Orthorhombic Mg2ZnCo2O5 from first principles

This crystal was built from Mg2Zn3O5 (Imm2; itself made from ZnO by substitution) by replacing 66.7% of the Zn by Cd in an ordered pattern, then replacing Cd by Co.

Method
The geometry is from r2SCAN (our DFT code, 500 eV cutoff) under symmetry constraints. Values from the hybrid HSE06 (our DFT code) and PBEsol (Quantum ESPRESSO) follow a separate relaxation.

Computing times, on virtual CPUs of a shared AMD EPYC server
Method | k-points | One run
r2SCAN (our DFT code) | 9×9×9 | 2.6 min on 2 CPUs
r2SCAN (VASP) | 9×9×9 | not given
PBEsol (Quantum ESPRESSO) | 9×9×9 | not given
r2SCAN+rVV10 (our DFT code) | 9×9×9 | 89 s on 2 CPUs
HSE06 (our DFT code) | 9×9×9 | 2.4 min on 16 CPUs
HISS (our DFT code) | 9×9×9 | 2.2 min on 16 CPUs
PBEsol+DMFT (w2dynamics) | 12×12×12 | not given
One run is the wall time to compute the 10-atom cell from scratch, at fixed geometry with those k-points, plus any analysis of its bands, orbitals and charges, which differs between methods. DMFT's k-points and times are for primitive cells, which can have fewer atoms, and one run covers its bands and all the iterations of its loop.

The spins were started parallel, and another order may lie lower.

Structure
The crystal is orthorhombic (Imm2). Its primitive cell in POSCAR format:
Mg2ZnCo2O5
1.0
-3.2229 0 0
0 0 -4.5592
1.6114 -8.0389 -2.2796
O Mg Co Zn
5 2 2 1
Direct
0.8991 0.8517 0.7982
0.5 0.2458 0
0.1009 0.6499 0.2018
0.7011 0.05 0.4022
0.2989 0.4522 0.5978
0.1997 0.806 0.3994
0.8003 0.2054 0.6006
0.4004 0.5972 0.8009
0.5996 0.3981 0.1991
0 0.9936 0

Properties
Property | Method and value
Band gap (eV) | r2SCAN gives 0.59, HSE06 gives 2.40, PBEsol gives 0.00
Formation energy (eV/atom) | r2SCAN gives −1.878, HSE06 gives −1.987, PBEsol gives −1.548
Spin moment per atom (μB) | r2SCAN gives 0.60, HSE06 gives 0.60, PBEsol gives 0.60
Volume per atom (Å³) | r2SCAN gives 11.81, HSE06 gives 11.94, PBEsol gives 11.61

In r2SCAN the valence edge is mainly Co d. The hybrid HISS in our DFT code disagrees on the band gap, giving 3.58 eV. Dynamical mean-field theory (PBEsol+DMFT in w2dynamics; U = 8.1 eV and J = 0.88 eV on Co d; a static U of 8 eV on O p) describes the paramagnet at 600 K. Such results depend on U and J, and a gap is typically 0.6 eV off. The paramagnet is an insulator, whose gap is set by a wide band with few states. It has a gap of about 2.8 eV and unscreened d moments of up to 2.9 μB.

Stability
At 0 K, the machine-learned potential MACE-MPA-0 finds no imaginary vibration in a supercell of 80 atoms.